Crystal record: Li2MgSnSe2S2 (Pc)

Li2MgSnSe2S2 was modelled from Li2ZnSnS4 (Pc) by replacing Zn by Mg, then replacing 50% of the S by Se in an ordered pattern.

How was it computed?
Structure relaxed by r2SCAN in the program VASP. Also run on that structure: the hybrid PBE0 (VASP). Relaxed separately: PBEsol (GPAW).

Computing times, on virtual CPUs of a shared Intel Xeon server
Method | k-points | One run
r2SCAN (VASP) | 5×4×3 | not given
r2SCAN (GPAW) | 5×4×3 | 6.4 min on 8 CPUs
PBEsol (GPAW) | 5×4×3 | 3.5 min on 4 CPUs
r2SCAN+D3(BJ) (GPAW) | 5×4×3 | 9 min on 8 CPUs
PBE0 (VASP) | 3×2×2 | not given
One run is the wall time to compute the 16-atom cell from scratch, at fixed geometry with those k-points, plus any analysis of its bands, orbitals and charges, which differs between methods.

The formation energy's elemental references include the S8 molecule.

Where are the atoms?
data_Li2MgSnSe2S2
_symmetry_space_group_name_H-M 'Pc'
_symmetry_Int_Tables_number 7
_cell_length_a 6.599
_cell_length_b 7.048
_cell_length_c 10.553
_cell_angle_alpha 90
_cell_angle_beta 128.58
_cell_angle_gamma 90
loop_
_atom_site_label
_atom_site_fract_x
_atom_site_fract_y
_atom_site_fract_z
Li1 0.7185 0.6847 0.3171
Li2 0.9473 0.1414 0.5707
Se1 0.3286 0.6702 0.3176
S1 0.0865 0.1774 0.0709
Se2 0.8288 0.3306 0.3239
S2 0.5753 0.1535 0.569
Mg1 0.2202 0.32 0.3234
Sn1 0.452 0.1679 0.0702

What does the calculation predict?
Property | r2SCAN | PBE0 | PBEsol
Band gap (eV) | 2.66 | 3.91 | 2.08
Formation energy (eV/atom) | −1.179 | n/a | −0.993
Volume per atom (Å³) | 23.98 | n/a | 23.81
Harmonic-mean electron mass (m_e) | 0.410 | n/a | 0.331
Harmonic-mean hole mass (m_e) | 0.72 | n/a | 0.62

In r2SCAN the gap is direct; the valence edge is mainly Se p and S p.

What is known of its stability?
At 0 K, the machine-learned potential SevenNet-0 finds no imaginary vibration in a supercell of 64 atoms.